Relaxed structures: TiMo2TaSi4

A uniaxial stress strained TiMo2TaSi4 along [010]. Positive strain is tensile. Indices refer to the conventional cell of the ordered crystal (Pmm2). The atoms and the rest of the lattice relaxed, so that the only stress is the imposed one.

TiMo2TaSi4 (Pmm2), relaxed in MS1 (VASP):
{"group": "Pmm2", "cell": {"a": 3.101, "b": 7.998, "c": 4.771}, "sites": [["Mo", "1a", 0, 0, 0.9787], ["Mo", "1b", 0, 0.5, 0.9787], ["Si", "2g", 0, 0.2486, 0.6351], ["Si", "2h", 0.5, 0.2471, 0.1128], ["Ta", "1d", 0.5, 0.5, 0.4748], ["Ti", "1c", 0.5, 0, 0.478]]}

TiMo2TaSi4 (Pmm2), relaxed in HSE06 (our DFT code):
{"group": "Pmm2", "cell": {"a": 3.111, "b": 7.951, "c": 4.752}, "sites": [["Mo", "1a", 0, 0, 0.9793], ["Mo", "1b", 0, 0.5, 0.9785], ["Si", "2g", 0, 0.2474, 0.6373], ["Si", "2h", 0.5, 0.2464, 0.1105], ["Ta", "1d", 0.5, 0.5, 0.4746], ["Ti", "1c", 0.5, 0, 0.4779]]}

TiMo2TaSi4 (Pmm2), relaxed in HISS (our DFT code):
{"group": "Pmm2", "cell": {"a": 3.104, "b": 7.94, "c": 4.712}, "sites": [["Mo", "1a", 0, 0, 0.9801], ["Mo", "1b", 0, 0.5, 0.979], ["Si", "2g", 0, 0.2473, 0.6369], ["Si", "2h", 0.5, 0.2464, 0.1094], ["Ta", "1d", 0.5, 0.5, 0.4754], ["Ti", "1c", 0.5, 0, 0.4789]]}

TiMo2TaSi4 (Pmm2), -3% uniaxial strain along [010], relaxed in r2SCAN (our DFT code):
{"group": "Pmm2", "cell": {"a": 3.16, "b": 7.726, "c": 4.853}, "sites": [["Mo", "1a", 0, 0, 0.9802], ["Mo", "1b", 0, 0.5, 0.9802], ["Si", "2g", 0, 0.2473, 0.6313], ["Si", "2h", 0.5, 0.2469, 0.1125], ["Ta", "1d", 0.5, 0.5, 0.4775], ["Ti", "1c", 0.5, 0, 0.4804]]}

TiMo2TaSi4 (Pmm2), -3% uniaxial strain along [010], relaxed in PBEsol (our DFT code):
{"group": "Pmm2", "cell": {"a": 3.126, "b": 7.721, "c": 4.834}, "sites": [["Mo", "1a", 0, 0, 0.9797], ["Mo", "1b", 0, 0.5, 0.9791], ["Si", "2g", 0, 0.2467, 0.631], ["Si", "2h", 0.5, 0.2468, 0.1145], ["Ta", "1d", 0.5, 0.5, 0.4769], ["Ti", "1c", 0.5, 0, 0.4793]]}

TiMo2TaSi4 (Pmm2), -3% uniaxial strain along [010], relaxed in MS1 (VASP):
{"group": "Pmm2", "cell": {"a": 3.145, "b": 7.757, "c": 4.821}, "sites": [["Mo", "1a", 0, 0, 0.9808], ["Mo", "1b", 0, 0.5, 0.9806], ["Si", "2g", 0, 0.2482, 0.6301], ["Si", "2h", 0.5, 0.2472, 0.1125], ["Ta", "1d", 0.5, 0.5, 0.4778], ["Ti", "1c", 0.5, 0, 0.4817]]}

TiMo2TaSi4 (Pmm2), -3% uniaxial strain along [010], relaxed in HSE06 (our DFT code):
{"group": "Pmm2", "cell": {"a": 3.147, "b": 7.712, "c": 4.826}, "sites": [["Mo", "1a", 0, 0, 0.98], ["Mo", "1b", 0, 0.5, 0.9797], ["Si", "2g", 0, 0.247, 0.6326], ["Si", "2h", 0.5, 0.2465, 0.1122], ["Ta", "1d", 0.5, 0.5, 0.4766], ["Ti", "1c", 0.5, 0, 0.4801]]}

TiMo2TaSi4 (Pmm2), -3% uniaxial strain along [010], relaxed in HISS (our DFT code):
{"group": "Pmm2", "cell": {"a": 3.14, "b": 7.702, "c": 4.781}, "sites": [["Mo", "1a", 0, 0, 0.9812], ["Mo", "1b", 0, 0.5, 0.9807], ["Si", "2g", 0, 0.2469, 0.6319], ["Si", "2h", 0.5, 0.2466, 0.1106], ["Ta", "1d", 0.5, 0.5, 0.4778], ["Ti", "1c", 0.5, 0, 0.4814]]}

TiMo2TaSi4 (Pmm2), -1.5% uniaxial strain along [010], relaxed in r2SCAN (our DFT code):
{"group": "Pmm2", "cell": {"a": 3.138, "b": 7.846, "c": 4.808}, "sites": [["Mo", "1a", 0, 0, 0.9799], ["Mo", "1b", 0, 0.5, 0.9799], ["Si", "2g", 0, 0.2475, 0.6346], ["Si", "2h", 0.5, 0.2467, 0.1106], ["Ta", "1d", 0.5, 0.5, 0.4764], ["Ti", "1c", 0.5, 0, 0.4793]]}

TiMo2TaSi4 (Pmm2), -1.5% uniaxial strain along [010], relaxed in PBEsol (our DFT code):
{"group": "Pmm2", "cell": {"a": 3.103, "b": 7.841, "c": 4.797}, "sites": [["Mo", "1a", 0, 0, 0.9793], ["Mo", "1b", 0, 0.5, 0.9785], ["Si", "2g", 0, 0.2468, 0.6339], ["Si", "2h", 0.5, 0.2466, 0.1133], ["Ta", "1d", 0.5, 0.5, 0.4757], ["Ti", "1c", 0.5, 0, 0.4782]]}

TiMo2TaSi4 (Pmm2), -1.5% uniaxial strain along [010], relaxed in MS1 (VASP):
{"group": "Pmm2", "cell": {"a": 3.122, "b": 7.877, "c": 4.793}, "sites": [["Mo", "1a", 0, 0, 0.9797], ["Mo", "1b", 0, 0.5, 0.9797], ["Si", "2g", 0, 0.2484, 0.633], ["Si", "2h", 0.5, 0.2471, 0.1123], ["Ta", "1d", 0.5, 0.5, 0.4763], ["Ti", "1c", 0.5, 0, 0.4798]]}

TiMo2TaSi4 (Pmm2), -1.5% uniaxial strain along [010], relaxed in HSE06 (our DFT code):
{"group": "Pmm2", "cell": {"a": 3.128, "b": 7.832, "c": 4.782}, "sites": [["Mo", "1a", 0, 0, 0.9799], ["Mo", "1b", 0, 0.5, 0.9793], ["Si", "2g", 0, 0.2472, 0.6354], ["Si", "2h", 0.5, 0.2465, 0.1106], ["Ta", "1d", 0.5, 0.5, 0.4757], ["Ti", "1c", 0.5, 0, 0.4791]]}

TiMo2TaSi4 (Pmm2), -1.5% uniaxial strain along [010], relaxed in HISS (our DFT code):
{"group": "Pmm2", "cell": {"a": 3.122, "b": 7.821, "c": 4.735}, "sites": [["Mo", "1a", 0, 0, 0.9811], ["Mo", "1b", 0, 0.5, 0.9803], ["Si", "2g", 0, 0.247, 0.6348], ["Si", "2h", 0.5, 0.2465, 0.1088], ["Ta", "1d", 0.5, 0.5, 0.477], ["Ti", "1c", 0.5, 0, 0.4805]]}

TiMo2TaSi4 (Pmm2), +1.5% uniaxial strain along [010], relaxed in r2SCAN (our DFT code):
{"group": "Pmm2", "cell": {"a": 3.091, "b": 8.085, "c": 4.768}, "sites": [["Mo", "1a", 0, 0, 0.9781], ["Mo", "1b", 0, 0.5, 0.9775], ["Si", "2g", 0, 0.2478, 0.6399], ["Si", "2h", 0.5, 0.2467, 0.1107], ["Ta", "1d", 0.5, 0.5, 0.4731], ["Ti", "1c", 0.5, 0, 0.4762]]}

TiMo2TaSi4 (Pmm2), +1.5% uniaxial strain along [010], relaxed in PBEsol (our DFT code):
{"group": "Pmm2", "cell": {"a": 3.055, "b": 8.08, "c": 4.763}, "sites": [["Mo", "1a", 0, 0, 0.9773], ["Mo", "1b", 0, 0.5, 0.9762], ["Si", "2g", 0, 0.2472, 0.6386], ["Si", "2h", 0.5, 0.2466, 0.1138], ["Ta", "1d", 0.5, 0.5, 0.4724], ["Ti", "1c", 0.5, 0, 0.4753]]}

TiMo2TaSi4 (Pmm2), +1.5% uniaxial strain along [010], relaxed in MS1 (VASP):
{"group": "Pmm2", "cell": {"a": 3.078, "b": 8.116, "c": 4.758}, "sites": [["Mo", "1a", 0, 0, 0.9776], ["Mo", "1b", 0, 0.5, 0.9773], ["Si", "2g", 0, 0.2487, 0.6374], ["Si", "2h", 0.5, 0.2471, 0.1133], ["Ta", "1d", 0.5, 0.5, 0.4732], ["Ti", "1c", 0.5, 0, 0.4763]]}

TiMo2TaSi4 (Pmm2), +1.5% uniaxial strain along [010], relaxed in HSE06 (our DFT code):
{"group": "Pmm2", "cell": {"a": 3.092, "b": 8.07, "c": 4.735}, "sites": [["Mo", "1a", 0, 0, 0.978], ["Mo", "1b", 0, 0.5, 0.9769], ["Si", "2g", 0, 0.2477, 0.6402], ["Si", "2h", 0.5, 0.2463, 0.1111], ["Ta", "1d", 0.5, 0.5, 0.4725], ["Ti", "1c", 0.5, 0, 0.476]]}

TiMo2TaSi4 (Pmm2), +1.5% uniaxial strain along [010], relaxed in HISS (our DFT code):
{"group": "Pmm2", "cell": {"a": 3.088, "b": 8.059, "c": 4.692}, "sites": [["Mo", "1a", 0, 0, 0.9788], ["Mo", "1b", 0, 0.5, 0.9773], ["Si", "2g", 0, 0.2475, 0.6399], ["Si", "2h", 0.5, 0.2463, 0.1099], ["Ta", "1d", 0.5, 0.5, 0.4733], ["Ti", "1c", 0.5, 0, 0.4772]]}

TiMo2TaSi4 (Pmm2), +3% uniaxial strain along [010], relaxed in r2SCAN (our DFT code):
{"group": "Pmm2", "cell": {"a": 3.072, "b": 8.204, "c": 4.75}, "sites": [["Mo", "1a", 0, 0, 0.9773], ["Mo", "1b", 0, 0.5, 0.9762], ["Si", "2g", 0, 0.248, 0.642], ["Si", "2h", 0.5, 0.2467, 0.1109], ["Ta", "1d", 0.5, 0.5, 0.4717], ["Ti", "1c", 0.5, 0, 0.475]]}

TiMo2TaSi4 (Pmm2), +3% uniaxial strain along [010], relaxed in PBEsol (our DFT code):
{"group": "Pmm2", "cell": {"a": 3.039, "b": 8.199, "c": 4.741}, "sites": [["Mo", "1a", 0, 0, 0.9768], ["Mo", "1b", 0, 0.5, 0.9753], ["Si", "2g", 0, 0.2474, 0.6398], ["Si", "2h", 0.5, 0.2467, 0.1142], ["Ta", "1d", 0.5, 0.5, 0.4715], ["Ti", "1c", 0.5, 0, 0.4744]]}

TiMo2TaSi4 (Pmm2), +3% uniaxial strain along [010], relaxed in MS1 (VASP):
{"group": "Pmm2", "cell": {"a": 3.057, "b": 8.236, "c": 4.746}, "sites": [["Mo", "1a", 0, 0, 0.9763], ["Mo", "1b", 0, 0.5, 0.976], ["Si", "2g", 0, 0.2489, 0.6398], ["Si", "2h", 0.5, 0.2472, 0.114], ["Ta", "1d", 0.5, 0.5, 0.4718], ["Ti", "1c", 0.5, 0, 0.4744]]}

TiMo2TaSi4 (Pmm2), +3% uniaxial strain along [010], relaxed in HSE06 (our DFT code):
{"group": "Pmm2", "cell": {"a": 3.076, "b": 8.189, "c": 4.715}, "sites": [["Mo", "1a", 0, 0, 0.9771], ["Mo", "1b", 0, 0.5, 0.9756], ["Si", "2g", 0, 0.2479, 0.6422], ["Si", "2h", 0.5, 0.2463, 0.1117], ["Ta", "1d", 0.5, 0.5, 0.4709], ["Ti", "1c", 0.5, 0, 0.4747]]}

TiMo2TaSi4 (Pmm2), +3% uniaxial strain along [010], relaxed in HISS (our DFT code):
{"group": "Pmm2", "cell": {"a": 3.076, "b": 8.178, "c": 4.672}, "sites": [["Mo", "1a", 0, 0, 0.9778], ["Mo", "1b", 0, 0.5, 0.9758], ["Si", "2g", 0, 0.2477, 0.6415], ["Si", "2h", 0.5, 0.2462, 0.1108], ["Ta", "1d", 0.5, 0.5, 0.4717], ["Ti", "1c", 0.5, 0, 0.4761]]}

TiMo2TaSi4 (Pmm2), +3% uniaxial strain along [010], other dimensions held, relaxed in r2SCAN (our DFT code):
{"group": "Pmm2", "cell": {"a": 3.114, "b": 8.204, "c": 4.786}, "sites": [["Mo", "1a", 0, 0, 0.9768], ["Mo", "1b", 0, 0.5, 0.9763], ["Si", "2g", 0, 0.2484, 0.6431], ["Si", "2h", 0.5, 0.2466, 0.1104], ["Ta", "1d", 0.5, 0.5, 0.4711], ["Ti", "1c", 0.5, 0, 0.4748]]}

TiMo2TaSi4 (Pmm2), +3% uniaxial strain along [010], other dimensions held, relaxed in PBEsol (our DFT code):
{"group": "Pmm2", "cell": {"a": 3.074, "b": 8.199, "c": 4.784}, "sites": [["Mo", "1a", 0, 0, 0.9763], ["Mo", "1b", 0, 0.5, 0.9752], ["Si", "2g", 0, 0.2478, 0.6411], ["Si", "2h", 0.5, 0.2466, 0.1137], ["Ta", "1d", 0.5, 0.5, 0.4708], ["Ti", "1c", 0.5, 0, 0.4741]]}

TiMo2TaSi4 (Pmm2), +3% uniaxial strain along [010], other dimensions held, relaxed in MS1 (VASP):
{"group": "Pmm2", "cell": {"a": 3.1, "b": 8.236, "c": 4.773}, "sites": [["Mo", "1a", 0, 0, 0.9762], ["Mo", "1b", 0, 0.5, 0.9764], ["Si", "2g", 0, 0.2492, 0.6401], ["Si", "2h", 0.5, 0.2471, 0.1134], ["Ta", "1d", 0.5, 0.5, 0.4718], ["Ti", "1c", 0.5, 0, 0.4747]]}

TiMo2TaSi4 (Pmm2), +3% uniaxial strain along [010], other dimensions held, relaxed in HSE06 (our DFT code):
{"group": "Pmm2", "cell": {"a": 3.111, "b": 8.189, "c": 4.752}, "sites": [["Mo", "1a", 0, 0, 0.9766], ["Mo", "1b", 0, 0.5, 0.9755], ["Si", "2g", 0, 0.2483, 0.6434], ["Si", "2h", 0.5, 0.2462, 0.1112], ["Ta", "1d", 0.5, 0.5, 0.4702], ["Ti", "1c", 0.5, 0, 0.4744]]}

TiMo2TaSi4 (Pmm2), +3% uniaxial strain along [010], other dimensions held, relaxed in HISS (our DFT code):
{"group": "Pmm2", "cell": {"a": 3.104, "b": 8.178, "c": 4.712}, "sites": [["Mo", "1a", 0, 0, 0.9771], ["Mo", "1b", 0, 0.5, 0.9757], ["Si", "2g", 0, 0.2482, 0.6431], ["Si", "2h", 0.5, 0.2462, 0.1104], ["Ta", "1d", 0.5, 0.5, 0.4708], ["Ti", "1c", 0.5, 0, 0.4753]]}
